Relaxed structures: Ni3AgCu2Sn2

Biaxial strain was applied to Ni3AgCu2Sn2 in the (100) plane. Positive strain is tensile. Indices refer to the conventional cell of the ordered crystal (Cmmm). On the tetragonal axes of the simpler crystal in which Ni and Ag aren't told apart, (100) is of the type {100}. The atoms and the rest of the lattice relaxed, so that the only stress is the imposed one.

Ni3AgCu2Sn2 (Cmmm), -0.8% biaxial strain in the (100) plane, relaxed in PBE:
{"group": "Cmmm", "cell": {"a": 8.024, "b": 14.553, "c": 3.945}, "sites": [["Ag", "4i", 0, 0.1242, 0], ["Cu", "2c", 0, 0.5, 0.5], ["Cu", "2d", 0, 0, 0.5], ["Cu", "4e", 0.25, 0.25, 0], ["Ni", "4i", 0, 0.3742, 0], ["Ni", "8q", 0.2487, 0.1239, 0.5], ["Sn", "4g", 0.2306, 0.5, 0], ["Sn", "4j", 0, 0.2615, 0.5]]}

Ni3AgCu2Sn2 (Cmmm), +0.8% biaxial strain in the (100) plane, relaxed in PBE:
{"group": "Cmmm", "cell": {"a": 7.861, "b": 14.787, "c": 4.008}, "sites": [["Ag", "4i", 0, 0.1245, 0], ["Cu", "2c", 0, 0.5, 0.5], ["Cu", "2d", 0, 0, 0.5], ["Cu", "4e", 0.25, 0.25, 0], ["Ni", "4i", 0, 0.3722, 0], ["Ni", "8q", 0.2495, 0.1226, 0.5], ["Sn", "4g", 0.2295, 0.5, 0], ["Sn", "4j", 0, 0.2607, 0.5]]}

Ni3AgCu2Sn2 (Cmmm), +1.6% biaxial strain in the (100) plane, relaxed in PBE:
{"group": "Cmmm", "cell": {"a": 7.78, "b": 14.905, "c": 4.04}, "sites": [["Ag", "4i", 0, 0.1247, 0], ["Cu", "2c", 0, 0.5, 0.5], ["Cu", "2d", 0, 0, 0.5], ["Cu", "4e", 0.25, 0.25, 0], ["Ni", "4i", 0, 0.3714, 0], ["Ni", "8q", 0.2498, 0.122, 0.5], ["Sn", "4g", 0.2292, 0.5, 0], ["Sn", "4j", 0, 0.2604, 0.5]]}

Ni3AgCu2Sn2 (Cmmm), +1.6% biaxial strain in the (100) plane, other dimensions held, relaxed in PBE:
{"group": "Cmmm", "cell": {"a": 7.943, "b": 14.905, "c": 4.04}, "sites": [["Ag", "4i", 0, 0.1247, 0], ["Cu", "2c", 0, 0.5, 0.5], ["Cu", "2d", 0, 0, 0.5], ["Cu", "4e", 0.25, 0.25, 0], ["Ni", "4i", 0, 0.3723, 0], ["Ni", "8q", 0.2496, 0.1223, 0.5], ["Sn", "4g", 0.2293, 0.5, 0], ["Sn", "4j", 0, 0.2614, 0.5]]}
